Relaxed structures: EuCu2Ga2

In EuCu2Ga2, a fraction x of the Cu atoms was replaced by Zn. Every composition used one cell of 20 atoms with 8 of these sites, and the atoms and the lattice relaxed.

Eu2ZnCu3Ga4 (Cm), spin-polarized, relaxed in r2SCAN (doubtful: the k-mesh, or the interpolation on it, may be too coarse):
{"group": "Cm", "cell": {"a": 8.5, "b": 8.5, "c": 10.944, "beta": 112.8}, "sites": [["Cu", "2a", 0.007, 0, 0.999], ["Cu", "2a", 0.4351, 0, 0.3707], ["Cu", "4b", 0.249, 0.2438, 0.9993], ["Cu", "4b", 0.3149, 0.2504, 0.6302], ["Eu", "2a", 0.1254, 0, 0.7493], ["Eu", "2a", 0.126, 0.5, 0.7546], ["Eu", "4b", 0.1244, 0.2507, 0.249], ["Ga", "2a", 0.2463, 0.5, 0.503], ["Ga", "2a", 0.257, 0, 0.5035], ["Ga", "2a", 0.3105, 0, 0.132], ["Ga", "2a", 0.3143, 0.5, 0.1149], ["Ga", "4b", 0.0014, 0.2552, 0.5031], ["Ga", "4b", 0.4358, 0.2559, 0.8724], ["Zn", "2a", 0.4331, 0.5, 0.3653], ["Zn", "2a", 0.4939, 0, 0.9997]]}

EuZnCuGa2 (I212121), spin-polarized, relaxed in r2SCAN:
{"group": "I2_12_12_1", "cell": {"a": 5.984, "b": 5.986, "c": 20.695}, "sites": [["Cu", "4b", 0.25, 0.0115, 0.5], ["Cu", "4c", 0, 0.25, 0.3148], ["Eu", "4c", 0, 0.25, 0.1229], ["Eu", "4c", 0, 0.25, 0.6253], ["Ga", "4a", 0.2397, 0.5, 0.25], ["Ga", "4a", 0.2398, 0, 0.25], ["Ga", "4c", 0, 0.25, 0.4314], ["Ga", "4c", 0, 0.25, 0.9393], ["Zn", "4b", 0.25, 0.4867, 0.5], ["Zn", "4c", 0, 0.25, 0.8174]]}

Eu4Zn7CuGa8 (I-42m), spin-polarized, not the ground state, relaxed in r2SCAN (doubtful: the k-mesh, or the interpolation on it, may be too coarse):
{"group": "I-42m", "cell": {"a": 5.976, "c": 21.296}, "sites": [["Cu", "2a", 0, 0, 0], ["Eu", "8i", 0.2484, 0.2484, 0.6234], ["Ga", "4d", 0, 0.5, 0.25], ["Ga", "4e", 0, 0, 0.2506], ["Ga", "8i", 0.243, 0.243, 0.935], ["Zn", "2b", 0, 0, 0.5], ["Zn", "4c", 0, 0.5, 0], ["Zn", "8i", 0.2487, 0.2487, 0.8186]]}

EuZn2Ga2 (P4/nmm), spin-polarized, relaxed in PBEsol (doubtful: the k-mesh, or the interpolation on it, may be too coarse):
{"group": "P4/nmm", "origin": 2, "cell": {"a": 4.173, "c": 10.663}, "sites": [["Eu", "2c", 0.25, 0.25, 0.7522], ["Ga", "2b", 0.25, 0.75, 0.5], ["Ga", "2c", 0.25, 0.25, 0.1344], ["Zn", "2a", 0.25, 0.75, 0], ["Zn", "2c", 0.25, 0.25, 0.3626]]}

EuZn2Ga2 (P4/nmm), spin-polarized, relaxed in r2SCAN (doubtful: the k-mesh, or the interpolation on it, may be too coarse):
{"group": "P4/nmm", "origin": 2, "cell": {"a": 4.225, "c": 10.739}, "sites": [["Eu", "2c", 0.25, 0.25, 0.7519], ["Ga", "2b", 0.25, 0.75, 0.5], ["Ga", "2c", 0.25, 0.25, 0.1334], ["Zn", "2a", 0.25, 0.75, 0], ["Zn", "2c", 0.25, 0.25, 0.3635]]}
